Relaxed structures: Sc3O

In Sc3O, every Sc atom was replaced by Y or Zr. Each began in the structure of Sc3O, and the atoms and the lattice relaxed within its symmetry.

Sc3O (P6322), relaxed in r2SCAN+rVV10:
{"group": "P6_322", "cell": {"a": 5.62, "c": 5.187}, "sites": [["O", "2c", "1/3", "2/3", 0.25], ["Sc", "6g", 0, 0.3511, 0]]}

Y3O (P6322), relaxed in r2SCAN+rVV10:
{"group": "P6_322", "cell": {"a": 6.17, "c": 5.611}, "sites": [["O", "2c", "1/3", "2/3", 0.25], ["Y", "6g", 0, 0.3522, 0]]}

Y3O (P6322), held on the lattice of Sc3O, relaxed in r2SCAN:
{"group": "P6_322", "cell": {"a": 5.637, "c": 5.201}, "sites": [["O", "2c", "1/3", "2/3", 0.25], ["Y", "6g", 0, 0.3418, 0]]}

Y3O (P6322), held on the lattice of Sc3O, relaxed in PBEsol:
{"group": "P6_322", "cell": {"a": 5.573, "c": 5.137}, "sites": [["O", "2c", "1/3", "2/3", 0.25], ["Y", "6g", 0, 0.34, 0]]}

Y3O (P6322), held on the lattice of Sc3O, relaxed in r2SCAN+rVV10:
{"group": "P6_322", "cell": {"a": 5.621, "c": 5.187}, "sites": [["O", "2c", "1/3", "2/3", 0.25], ["Y", "6g", 0, 0.3414, 0]]}
